Relaxed structures: ZrO2

In ZrO2, one Zr atom in 8 was replaced by Nb or Hf. All runs used one cell of 24 atoms, in which the atoms and the lattice relaxed.

Nb substituting for Zr in ZrO2 (Pca21), 1 in 8, spin-polarized, relaxed in PBEsol (VASP):
24
Lattice="-0.0089 5.04 5.0699 0.0011 -5.027 5.057 5.2461 -5.0387 -0.0105" pbc="T T T"
O 0.677 -0.361 0.487
Zr 2.464 -1.345 1.234
Zr 5.082 -3.695 1.256
O 1.24 -2.728 2.527
O 3.87 -2.281 2.539
O 1.896 -0.341 3.035
O 4.524 -4.696 3.06
Zr 2.801 -3.665 3.774
Zr 0.168 -1.352 3.778
O 4.026 -7.351 5.059
O 1.402 -2.707 5.073
O 4.023 -2.269 5.054
O 1.374 2.335 5.055
O 3.318 -4.662 5.596
O 0.702 -0.331 5.579
O 3.292 0.386 5.645
Zr 5.075 -3.684 6.298
Zr 2.444 -1.338 6.334
O 1.212 -2.69 7.622
O 3.847 -2.35 7.597
O 4.538 -4.739 8.142
O 1.9 -0.373 8.178
Zr 2.791 -3.704 8.854
Nb 0.19 -1.338 8.855

Hf substituting for Zr in ZrO2 (Pca21), 1 in 8, relaxed in PBEsol (VASP):
24
Lattice="-0.0022 5.0514 5.0714 -0.0017 -5.043 5.063 5.2525 -5.0474 -0.0062" pbc="T T T"
O 0.69 -0.357 0.533
Zr 5.092 -3.699 1.248
Zr 2.463 -1.35 1.247
O 1.225 -2.718 2.528
O 3.858 -2.316 2.537
O 4.548 -4.695 3.076
O 1.92 -0.349 3.073
Zr 2.793 -3.694 3.779
Zr 0.165 -1.349 3.784
O 4.031 -7.372 5.061
O 1.408 -2.712 5.064
O 4.039 -2.315 5.058
O 1.397 2.341 5.06
O 3.32 -4.682 5.615
O 0.696 -0.349 5.611
O 3.311 0.37 5.63
Zr 5.085 -3.697 6.318
Zr 2.459 -1.344 6.323
O 1.21 -2.704 7.602
O 3.845 -2.331 7.598
O 4.552 -4.701 8.157
O 1.915 -0.354 8.16
Zr 2.79 -3.698 8.851
Hf 0.17 -1.35 8.858
